Tetragonal Y2TaNbSn2 from first principles

Y2TaNbSn2 was built from Y2TaNbSi2 (P-4m2) by replacing Si by Sn.

How was it computed?
The geometry is from r2SCAN (our DFT code, 500 eV cutoff) under symmetry constraints. Values from the hybrid HSE06 (our DFT code), PBEsol (our DFT code) and the machine-learned potential PET-MAD-S 1.6 follow a separate relaxation.

Computing times, on virtual CPUs of a shared AMD EPYC server
Method | k-points | One run
r2SCAN (our DFT code) | 10×10×5 | 68 s on 1 CPU
PBEsol (our DFT code) | 10×10×5 | 40 s on 1 CPU
SCAN (VASP) | 10×10×5 | not given
HSE03 (our DFT code) | 8×8×4 | 72 s on 4 CPUs
HSE06 (our DFT code) | 8×8×4 | 71 s on 4 CPUs
PET-MAD-S 1.6 | n/a | under 1 s on 1 CPU
PBEsol+DMFT (w2dynamics) | 8×8×4 | not given
One run is the wall time to compute the 6-atom cell from scratch, at fixed geometry with those k-points, plus any analysis of its bands, orbitals and charges, which differs between methods. DMFT's k-points and times are for primitive cells, which can have fewer atoms, and one run covers its bands and all the iterations of its loop.

HSE06 tends to make a metal's bands too wide and its moments too large, so a GGA is often nearer to measurement. The density of states is a broadened average over interpolated bands, and can be 20% or more from the value at the Fermi level itself.

Where are the atoms?
The crystal is tetragonal (P-4m2). Its primitive cell in extended XYZ format, in Å:
6
Lattice="4.2123 0 0 0 4.2123 0 0 0 8.0795" pbc="T T T"
Sn 0 2.106 6.033
Sn 2.106 0 2.047
Y 0 2.106 2.78
Y 2.106 0 5.3
Nb 2.106 2.106 0
Ta 0 0 0

What does the calculation predict?
Property | Method and value
Formation energy (eV/atom) | r2SCAN gives −0.502, HSE06 gives −0.531, PBEsol gives −0.473, PET-MAD-S 1.6 gives −0.521
Volume per atom (Å³) | r2SCAN gives 23.89, HSE06 gives 23.75, PBEsol gives 23.12, PET-MAD-S 1.6 gives 24.03
Density of states at E_F (states/eV per atom) | r2SCAN gives 0.94, HSE06 gives 0.79, PBEsol gives 1.04
Highest phonon at Γ (cm⁻¹) | HSE06 gives 214, PBEsol gives 206, PET-MAD-S 1.6 gives 192

It has no band gap in r2SCAN. It has none in HSE03 or HSE06 either. Dynamical mean-field theory (PBEsol+DMFT in w2dynamics; U = 3 eV and J = 0.48 eV on Nb d) describes the paramagnet at 600 K. Such results depend on U and J. The paramagnet is a Fermi liquid. It has a mass enhancement of 1.0 and no large unscreened d moment.

What is known of its stability?
At 0 K, r2SCAN finds almost no stiffness against one strain.